Relaxed structures: Cu3PSSe3

In Cu3PSSe3, every Cu atom was replaced by Li or Au. Each began in the structure of Cu3PSSe3, and the atoms and the lattice relaxed within its symmetry.

Cu3PSSe3 (Cm), relaxed in LDA (GPAW):
{"group": "Cm", "cell": {"a": 7.498, "b": 7.567, "c": 6.426, "beta": 125.11}, "sites": [["Cu", "2a", 0.4989, 0.5, 0.0018], ["Cu", "4b", 0.4783, 0.2356, 0.4758], ["P", "2a", 0.477, 0, 0.9929], ["S", "2a", 0.3648, 0, 0.23], ["Se", "2a", 0.3494, 0.5, 0.2452], ["Se", "4b", 0.3594, 0.2437, 0.7418]]}

Cu3PSSe3 (Cm), relaxed in r2SCAN+D4+SOC (our DFT code):
{"group": "Cm", "cell": {"a": 7.592, "b": 7.659, "c": 6.498, "beta": 125.19}, "sites": [["Cu", "2a", 0.499, 0.5, 0.0019], ["Cu", "4b", 0.4779, 0.2351, 0.4758], ["P", "2a", 0.4777, 0, 0.9931], ["S", "2a", 0.3672, 0, 0.2267], ["Se", "2a", 0.345, 0.5, 0.2429], ["Se", "4b", 0.3604, 0.2403, 0.7445]]}

Cu3PSSe3 (Cm), relaxed in PBE0 (our DFT code):
{"group": "Cm", "cell": {"a": 7.7, "b": 7.762, "c": 6.546, "beta": 125.45}, "sites": [["Cu", "2a", 0.4974, 0.5, 0.0002], ["Cu", "4b", 0.4784, 0.2356, 0.4764], ["P", "2a", 0.4785, 0, 0.9933], ["S", "2a", 0.3712, 0, 0.2224], ["Se", "2a", 0.3368, 0.5, 0.2397], ["Se", "4b", 0.3624, 0.2344, 0.7483]]}

Au3PSSe3 (Cm), relaxed in PBEsol (our DFT code):
{"group": "Cm", "cell": {"a": 9.613, "b": 7.808, "c": 6.47, "beta": 131.85}, "sites": [["Au", "2a", 0.0513, 0, 0.0843], ["Au", "4b", 0.3701, 0.2058, 0.3405], ["P", "2a", 0.0258, 0.5, 0.0215], ["S", "2a", 0.0385, 0.5, 0.707], ["Se", "2a", 0.2997, 0.5, 0.4497], ["Se", "4b", 0.355, 0.2347, 0.9413]]}

Au3PSSe3 (Cm), relaxed in LDA (GPAW):
{"group": "Cm", "cell": {"a": 9.463, "b": 7.788, "c": 6.421, "beta": 132.22}, "sites": [["Au", "2a", 0.0509, 0, 0.0791], ["Au", "4b", 0.371, 0.2098, 0.3419], ["P", "2a", 0.0263, 0.5, 0.0226], ["S", "2a", 0.0402, 0.5, 0.7083], ["Se", "2a", 0.3045, 0.5, 0.4603], ["Se", "4b", 0.3508, 0.234, 0.936]]}

Au3PSSe3 (Cm), relaxed in r2SCAN+D4+SOC (our DFT code):
{"group": "Cm", "cell": {"a": 9.751, "b": 7.836, "c": 6.52, "beta": 131.93}, "sites": [["Au", "2a", 0.0518, 0, 0.0932], ["Au", "4b", 0.3705, 0.2024, 0.3394], ["P", "2a", 0.0238, 0.5, 0.0185], ["S", "2a", 0.036, 0.5, 0.7088], ["Se", "2a", 0.2956, 0.5, 0.4359], ["Se", "4b", 0.3587, 0.2328, 0.9455]]}
